Relaxed structures: Ta5BGe3

One point defect at a time was put into Ta5BGe3: Ta vacancy (8-fold site); Ta vacancy (17-fold site). The perfect cell has 36 atoms. Its lattice was held, and the atoms relaxed.

Ta5BGe3 (P63/mcm), relaxed in r2SCAN+D3(BJ):
{"group": "P6_3/mcm", "cell": {"a": 7.652, "c": 5.306}, "sites": [["B", "2b", 0, 0, 0], ["Ge", "6g", 0, 0.4012, 0.75], ["Ta", "4d", "1/3", "2/3", 0], ["Ta", "6g", 0, 0.2443, 0.25]]}

A neutral Ta vacancy (8-fold site) in Ta5BGe3 (P63/mcm), 36-atom cell, relaxed in r2SCAN:
{"group": "P312", "cell": {"a": 7.682, "c": 10.667}, "sites": [["B", "1a", 0, 0, 0], ["B", "1b", 0, 0, 0.5], ["B", "2g", 0, 0, 0.2536], ["Ge", "6l", 0.0019, 0.4036, 0.3729], ["Ge", "6l", 0.0126, 0.4112, 0.8837], ["Ta", "1d", "1/3", "2/3", 0.5], ["Ta", "1e", "2/3", "1/3", 0], ["Ta", "1f", "2/3", "1/3", 0.5], ["Ta", "2h", "1/3", "2/3", 0.2409], ["Ta", "2i", "2/3", "1/3", 0.2492], ["Ta", "6l", 0.2444, 0.0053, 0.1281], ["Ta", "6l", 0.2462, 0.0021, 0.6231]]}

A neutral Ta vacancy (8-fold site) in Ta5BGe3 (P63/mcm), 36-atom cell, relaxed in PBEsol:
{"group": "P312", "cell": {"a": 7.649, "c": 10.618}, "sites": [["B", "1a", 0, 0, 0], ["B", "1b", 0, 0, 0.5], ["B", "2g", 0, 0, 0.2539], ["Ge", "6l", 0.0019, 0.4031, 0.3727], ["Ge", "6l", 0.0129, 0.4111, 0.8843], ["Ta", "1d", "1/3", "2/3", 0.5], ["Ta", "1e", "2/3", "1/3", 0], ["Ta", "1f", "2/3", "1/3", 0.5], ["Ta", "2h", "1/3", "2/3", 0.2409], ["Ta", "2i", "2/3", "1/3", 0.2491], ["Ta", "6l", 0.2447, 0.0056, 0.1282], ["Ta", "6l", 0.2465, 0.0021, 0.6231]]}

A neutral Ta vacancy (8-fold site) in Ta5BGe3 (P63/mcm), 36-atom cell, relaxed in r2SCAN+D3(BJ):
{"group": "P312", "cell": {"a": 7.652, "c": 10.613}, "sites": [["B", "1a", 0, 0, 0], ["B", "1b", 0, 0, 0.5], ["B", "2g", 0, 0, 0.2536], ["Ge", "6l", 0.002, 0.4034, 0.3728], ["Ge", "6l", 0.0128, 0.4112, 0.8841], ["Ta", "1d", "1/3", "2/3", 0.5], ["Ta", "1e", "2/3", "1/3", 0], ["Ta", "1f", "2/3", "1/3", 0.5], ["Ta", "2h", "1/3", "2/3", 0.2406], ["Ta", "2i", "2/3", "1/3", 0.2491], ["Ta", "6l", 0.2448, 0.0053, 0.128], ["Ta", "6l", 0.2466, 0.0021, 0.6232]]}

A neutral Ta vacancy (17-fold site) in Ta5BGe3 (P63/mcm), 36-atom cell, relaxed in r2SCAN:
{"group": "Amm2", "cell": {"a": 10.667, "b": 13.306, "c": 7.682}, "sites": [["B", "4c", 0.1285, 0, 0.9973], ["B", "4c", 0.4001, 0, 0.0149], ["Ge", "2a", 0, 0, 0.5975], ["Ge", "2b", 0.5, 0, 0.5835], ["Ge", "4c", 0.2549, 0, 0.3999], ["Ge", "4d", 0, 0.2002, 0.2], ["Ge", "4e", 0.5, 0.1839, 0.203], ["Ge", "8f", 0.2493, 0.2008, 0.7997], ["Ta", "2a", 0, 0, 0.2396], ["Ta", "4c", 0.2557, 0, 0.7568], ["Ta", "4d", 0, 0.1213, 0.8784], ["Ta", "4e", 0.5, 0.1248, 0.8708], ["Ta", "8f", 0.1249, 0.1664, 0.4998], ["Ta", "8f", 0.2557, 0.1176, 0.1206], ["Ta", "8f", 0.3756, 0.1704, 0.5032]]}

A neutral Ta vacancy (17-fold site) in Ta5BGe3 (P63/mcm), 36-atom cell, relaxed in PBEsol:
{"group": "Amm2", "cell": {"a": 10.618, "b": 13.249, "c": 7.649}, "sites": [["B", "4c", 0.128, 0, 0.9975], ["B", "4c", 0.4011, 0, 0.0157], ["Ge", "2a", 0, 0, 0.598], ["Ge", "2b", 0.5, 0, 0.5823], ["Ge", "4c", 0.2559, 0, 0.4], ["Ge", "4d", 0, 0.2, 0.1998], ["Ge", "4e", 0.5, 0.1819, 0.2024], ["Ge", "8f", 0.2493, 0.2007, 0.7998], ["Ta", "2a", 0, 0, 0.2403], ["Ta", "4c", 0.2562, 0, 0.7579], ["Ta", "4d", 0, 0.1216, 0.8781], ["Ta", "4e", 0.5, 0.1253, 0.8691], ["Ta", "8f", 0.1249, 0.1664, 0.4997], ["Ta", "8f", 0.255, 0.118, 0.1207], ["Ta", "8f", 0.3758, 0.1708, 0.5035]]}

A neutral Ta vacancy (17-fold site) in Ta5BGe3 (P63/mcm), 36-atom cell, relaxed in r2SCAN+D3(BJ):
{"group": "Amm2", "cell": {"a": 10.613, "b": 13.253, "c": 7.652}, "sites": [["B", "4c", 0.1283, 0, 0.9974], ["B", "4c", 0.4007, 0, 0.0158], ["Ge", "2a", 0, 0, 0.5978], ["Ge", "2b", 0.5, 0, 0.5828], ["Ge", "4c", 0.2554, 0, 0.3999], ["Ge", "4d", 0, 0.2001, 0.1998], ["Ge", "4e", 0.5, 0.1832, 0.2027], ["Ge", "8f", 0.2493, 0.2006, 0.7997], ["Ta", "2a", 0, 0, 0.2404], ["Ta", "4c", 0.2559, 0, 0.7569], ["Ta", "4d", 0, 0.1216, 0.8781], ["Ta", "4e", 0.5, 0.125, 0.87], ["Ta", "8f", 0.1249, 0.1663, 0.4997], ["Ta", "8f", 0.2554, 0.1179, 0.1209], ["Ta", "8f", 0.3756, 0.1705, 0.5031]]}
